Relaxed structures: NiPS3

A uniaxial stress strained NiPS3 along [100]. Positive strain is tensile. Indices refer to the conventional cell of the ordered crystal (C2/m). The atoms and the rest of the lattice relaxed, so that the only stress is the imposed one.

NiPS3 (C2/m), +1% uniaxial strain along [100], spin-polarized, relaxed in r2SCAN+rVV10 (VASP):
{"group": "C2/m", "cell": {"a": 5.857, "b": 10.021, "c": 6.624, "beta": 107.23}, "sites": [["Ni", "4g", 0, 0.3331, 0], ["P", "4i", 0.0581, 0, 0.1707], ["S", "4i", 0.2421, 0.5, 0.2408], ["S", "8j", 0.2484, 0.3291, 0.7593]]}

NiPS3 (C2/m), +1% uniaxial strain along [100], spin-polarized, relaxed in rev-vdW-DF2 (VASP):
{"group": "C2/m", "cell": {"a": 5.842, "b": 9.997, "c": 6.53, "beta": 107.32}, "sites": [["Ni", "4g", 0, 0.3332, 0], ["P", "4i", 0.0593, 0, 0.1753], ["S", "4i", 0.2357, 0.5, 0.2411], ["S", "8j", 0.2457, 0.3263, 0.7587]]}

NiPS3 (C2/m), +2% uniaxial strain along [100], spin-polarized, relaxed in r2SCAN+rVV10 (VASP):
{"group": "C2/m", "cell": {"a": 5.915, "b": 9.998, "c": 6.624, "beta": 107.48}, "sites": [["Ni", "4g", 0, 0.3332, 0], ["P", "4i", 0.0584, 0, 0.1709], ["S", "4i", 0.2448, 0.5, 0.2407], ["S", "8j", 0.2485, 0.329, 0.7595]]}

NiPS3 (C2/m), +2% uniaxial strain along [100], spin-polarized, relaxed in rev-vdW-DF2 (VASP):
{"group": "C2/m", "cell": {"a": 5.9, "b": 9.973, "c": 6.53, "beta": 107.61}, "sites": [["Ni", "4g", 0, 0.3334, 0], ["P", "4i", 0.0598, 0, 0.1755], ["S", "4i", 0.2386, 0.5, 0.241], ["S", "8j", 0.2454, 0.3261, 0.759]]}

NiPS3 (C2/m), +3% uniaxial strain along [100], spin-polarized, relaxed in r2SCAN+rVV10 (VASP):
{"group": "C2/m", "cell": {"a": 5.973, "b": 9.977, "c": 6.623, "beta": 107.73}, "sites": [["Ni", "4g", 0, 0.3333, 0], ["P", "4i", 0.0587, 0, 0.1711], ["S", "4i", 0.2474, 0.5, 0.2407], ["S", "8j", 0.2488, 0.3288, 0.7597]]}

NiPS3 (C2/m), +3% uniaxial strain along [100], spin-polarized, relaxed in rev-vdW-DF2 (VASP):
{"group": "C2/m", "cell": {"a": 5.958, "b": 9.949, "c": 6.531, "beta": 107.97}, "sites": [["Ni", "4g", 0, 0.3335, 0], ["P", "4i", 0.0604, 0, 0.1757], ["S", "4i", 0.2415, 0.5, 0.2408], ["S", "8j", 0.2451, 0.326, 0.7591]]}

NiPS3 (C2/m), +3% uniaxial strain along [100], other dimensions held, spin-polarized, relaxed in r2SCAN+rVV10 (VASP):
{"group": "C2/m", "cell": {"a": 5.973, "b": 10.045, "c": 6.638, "beta": 107.45}, "sites": [["Ni", "4g", 0, 0.3331, 0], ["P", "4i", 0.0576, 0, 0.1704], ["S", "4i", 0.2457, 0.5, 0.2394], ["S", "8j", 0.2493, 0.1705, 0.2393]]}

NiPS3 (C2/m), +3% uniaxial strain along [100], other dimensions held, spin-polarized, relaxed in rev-vdW-DF2 (VASP):
{"group": "C2/m", "cell": {"a": 5.958, "b": 10.023, "c": 6.547, "beta": 107.48}, "sites": [["Ni", "4g", 0, 0.3334, 0], ["P", "4i", 0.0587, 0, 0.1748], ["S", "4i", 0.2389, 0.5, 0.2393], ["S", "8j", 0.248, 0.3266, 0.7607]]}
